Relaxed structures: Mo3VS7Se

The amount of Cr in Mo3VS7Se was varied, by putting it in place of one Mo atom (site 3 of 3) in cells of 36 and 24 atoms. In each cell the atoms and the lattice relaxed.

Cr substituting for Mo (site 3 of 3) in Mo3VS7Se (P3m1), 11.1% Cr, spin-polarized, relaxed in rev-vdW-DF2 (VASP):
{"group": "P31m", "cell": {"a": 5.497, "c": 24.501}, "sites": [["Cr", "1a", 0, 0, 0.3697], ["Mo", "1a", 0, 0, 0.8786], ["Mo", "2b", "1/3", "2/3", 0.3697], ["Mo", "2b", "1/3", "2/3", 0.8786], ["Mo", "3c", 0, 0.6665, 0.6293], ["S", "1a", 0, 0, 0.0645], ["S", "1a", 0, 0, 0.1851], ["S", "1a", 0, 0, 0.6927], ["S", "2b", "1/3", "2/3", 0.0646], ["S", "2b", "1/3", "2/3", 0.1853], ["S", "2b", "1/3", "2/3", 0.6927], ["S", "3c", 0, 0.6667, 0.9425], ["S", "3c", 0, 0.6667, 0.8147], ["S", "3c", 0, 0.679, 0.3076], ["S", "3c", 0, 0.679, 0.4317], ["Se", "1a", 0, 0, 0.5586], ["Se", "2b", "1/3", "2/3", 0.5584], ["V", "3c", 0, 0.6666, 0.1249]]}

Cr substituting for Mo (site 3 of 3) in Mo3VS7Se (P3m1), 16.7% Cr, spin-polarized, relaxed in rev-vdW-DF2 (VASP):
24
Lattice="3.1681 0 0 -1.5841 2.7437 0 0 0 48.9544" pbc="T T T"
S 1.584 0.915 1.465
Mo 0 0 3.033
S 1.584 0.915 4.6
S 0 0 7.596
Mo 1.584 0.915 9.15
Se 0 0 10.891
S 1.584 0.915 14
Cr 0 0 15.432
S 1.584 0.915 16.867
S 0 0 19.856
V 1.584 0.915 21.336
S 0 0 22.816
S 1.584 0.915 25.807
Mo 0 0 27.375
S 1.584 0.915 28.943
S 0 0 31.947
Mo 1.584 0.915 33.501
Se 0 0 35.24
S 1.584 0.915 38.344
Mo 0 0 39.912
S 1.584 0.915 41.481
S 0 0 44.473
V 1.584 0.915 45.953
S 0 0 47.433
